Relaxed structures: Mg2HgZnS4

In Mg2HgZnS4, every S atom was replaced by Se or Te. Each began in the structure of Mg2HgZnS4, and the atoms and the lattice relaxed within its symmetry.

Mg2HgZnS4 (R3m), relaxed in PBEsol (VASP):
{"group": "R3m", "cell": {"a": 3.977, "c": 39.231}, "sites": [["Hg", "3a", 0, 0, 0.9967], ["Mg", "3a", 0, 0, 0.5019], ["Mg", "3a", 0, 0, 0.7518], ["S", "3a", 0, 0, 0.1893], ["S", "3a", 0, 0, 0.4396], ["S", "3a", 0, 0, 0.6897], ["S", "3a", 0, 0, 0.9325], ["Zn", "3a", 0, 0, 0.2485]]}

Mg2HgZnS4 (R3m), relaxed in vdW-DF-cx (SIESTA):
{"group": "R3m", "cell": {"a": 4.016, "c": 39.254}, "sites": [["Hg", "3a", 0, 0, 0.9973], ["Mg", "3a", 0, 0, 0.5023], ["Mg", "3a", 0, 0, 0.7511], ["S", "3a", 0, 0, 0.1896], ["S", "3a", 0, 0, 0.4393], ["S", "3a", 0, 0, 0.6885], ["S", "3a", 0, 0, 0.9328], ["Zn", "3a", 0, 0, 0.2492]]}

Mg2HgZnSe4 (R3m), relaxed in PBEsol (VASP):
{"group": "R3m", "cell": {"a": 4.176, "c": 41.13}, "sites": [["Hg", "3a", 0, 0, 0.997], ["Mg", "3a", 0, 0, 0.5018], ["Mg", "3a", 0, 0, 0.7515], ["Se", "3a", 0, 0, 0.1894], ["Se", "3a", 0, 0, 0.4394], ["Se", "3a", 0, 0, 0.6891], ["Se", "3a", 0, 0, 0.9329], ["Zn", "3a", 0, 0, 0.2489]]}

Mg2HgZnSe4 (R3m), relaxed in r2SCAN (VASP):
{"group": "R3m", "cell": {"a": 4.187, "c": 41.295}, "sites": [["Hg", "3a", 0, 0, 0.997], ["Mg", "3a", 0, 0, 0.5017], ["Mg", "3a", 0, 0, 0.7519], ["Se", "3a", 0, 0, 0.1889], ["Se", "3a", 0, 0, 0.4395], ["Se", "3a", 0, 0, 0.6898], ["Se", "3a", 0, 0, 0.9327], ["Zn", "3a", 0, 0, 0.2484]]}

Mg2HgZnSe4 (R3m), relaxed in vdW-DF-cx (SIESTA):
{"group": "R3m", "cell": {"a": 4.215, "c": 41.102}, "sites": [["Hg", "3a", 0, 0, 0.9978], ["Mg", "3a", 0, 0, 0.5022], ["Mg", "3a", 0, 0, 0.751], ["Se", "3a", 0, 0, 0.1894], ["Se", "3a", 0, 0, 0.4391], ["Se", "3a", 0, 0, 0.6882], ["Se", "3a", 0, 0, 0.9331], ["Zn", "3a", 0, 0, 0.2492]]}

Mg2HgZnTe4 (R3m), relaxed in PBEsol (VASP):
{"group": "R3m", "cell": {"a": 4.495, "c": 44.286}, "sites": [["Hg", "3a", 0, 0, 0.9972], ["Mg", "3a", 0, 0, 0.5018], ["Mg", "3a", 0, 0, 0.7503], ["Te", "3a", 0, 0, 0.1903], ["Te", "3a", 0, 0, 0.4389], ["Te", "3a", 0, 0, 0.6875], ["Te", "3a", 0, 0, 0.9339], ["Zn", "3a", 0, 0, 0.25]]}

Mg2HgZnTe4 (R3m), relaxed in r2SCAN (VASP):
{"group": "R3m", "cell": {"a": 4.522, "c": 44.514}, "sites": [["Hg", "3a", 0, 0, 0.9973], ["Mg", "3a", 0, 0, 0.5017], ["Mg", "3a", 0, 0, 0.7507], ["Te", "3a", 0, 0, 0.1898], ["Te", "3a", 0, 0, 0.439], ["Te", "3a", 0, 0, 0.688], ["Te", "3a", 0, 0, 0.9338], ["Zn", "3a", 0, 0, 0.2496]]}

Mg2HgZnTe4 (R3m), relaxed in vdW-DF-cx (SIESTA):
{"group": "R3m", "cell": {"a": 4.506, "c": 44.458}, "sites": [["Hg", "3a", 0, 0, 0.9975], ["Mg", "3a", 0, 0, 0.5017], ["Mg", "3a", 0, 0, 0.7499], ["Te", "3a", 0, 0, 0.1905], ["Te", "3a", 0, 0, 0.4388], ["Te", "3a", 0, 0, 0.687], ["Te", "3a", 0, 0, 0.9344], ["Zn", "3a", 0, 0, 0.2501]]}

Mg2HgZnSe4 (R3m), held on the lattice of Mg2HgZnS4, relaxed in PBEsol (VASP):
{"group": "R3m", "cell": {"a": 3.977, "c": 39.231}, "sites": [["Hg", "3a", 0, 0, 0.0039], ["Mg", "3a", 0, 0, 0.2478], ["Mg", "3a", 0, 0, 0.4983], ["Se", "3a", 0, 0, 0.068], ["Se", "3a", 0, 0, 0.3098], ["Se", "3a", 0, 0, 0.5604], ["Se", "3a", 0, 0, 0.8109], ["Zn", "3a", 0, 0, 0.7509]]}

Mg2HgZnSe4 (R3m), held on the lattice of Mg2HgZnS4, relaxed in r2SCAN (VASP):
{"group": "R3m", "cell": {"a": 3.989, "c": 39.422}, "sites": [["Hg", "3a", 0, 0, 0.0039], ["Mg", "3a", 0, 0, 0.2476], ["Mg", "3a", 0, 0, 0.4985], ["Se", "3a", 0, 0, 0.068], ["Se", "3a", 0, 0, 0.3092], ["Se", "3a", 0, 0, 0.5603], ["Se", "3a", 0, 0, 0.8113], ["Zn", "3a", 0, 0, 0.7513]]}

Mg2HgZnSe4 (R3m), held on the lattice of Mg2HgZnS4, relaxed in vdW-DF-cx (SIESTA):
{"group": "R3m", "cell": {"a": 4.016, "c": 39.253}, "sites": [["Hg", "3a", 0, 0, 0.9967], ["Mg", "3a", 0, 0, 0.502], ["Mg", "3a", 0, 0, 0.7519], ["Se", "3a", 0, 0, 0.1889], ["Se", "3a", 0, 0, 0.4394], ["Se", "3a", 0, 0, 0.6896], ["Se", "3a", 0, 0, 0.9321], ["Zn", "3a", 0, 0, 0.2494]]}
